Crystal record: Hg5SeTe4 (I-4)

This crystal was derived from Zn5SeTe4 (I-4; itself made from ZnTe by substitution) by replacing Zn by Hg.

How was it computed?
Structure relaxed by PBEsol in the program VASP. Relaxed separately: the machine-learned potential PET-OMat-S+D3(BJ).

Computing times, on virtual CPUs of a shared server
Method | k-points | One run
PBEsol (VASP) | 5×5×5 | 4.6 min on 1 CPU
PET-OMat-S+D3(BJ) | n/a | under 1 s on 1 CPU
One run is the wall time to compute the 10-atom cell from scratch, at fixed geometry with those k-points, plus any analysis of its bands, orbitals and charges, which differs between methods.

Where are the atoms?
data_Hg5SeTe4
_symmetry_space_group_name_H-M 'I-4'
_symmetry_Int_Tables_number 82
_cell_length_a 10.181
_cell_length_b 10.181
_cell_length_c 6.445
_cell_angle_alpha 90
_cell_angle_beta 90
_cell_angle_gamma 90
loop_
_atom_site_label
_atom_site_fract_x
_atom_site_fract_y
_atom_site_fract_z
Hg1 0.1945 0.4042 0.0138
Hg2 0 0 0
Se1 0 0.5 0.25
Te1 0.3998 0.2965 0.2509

What does the calculation predict?
Method | Formation energy (eV/atom) | Volume per atom (Å³) | Bulk modulus (GPa)
PBEsol | −0.154 | 33.40 | n/a
PET-OMat-S+D3(BJ) | −0.098 | 34.00 | 40

It has no band gap in PBEsol.

What is known of its stability?
At 0 K, PET-OMat-S+D3(BJ) finds no imaginary vibration in a supercell of 80 atoms.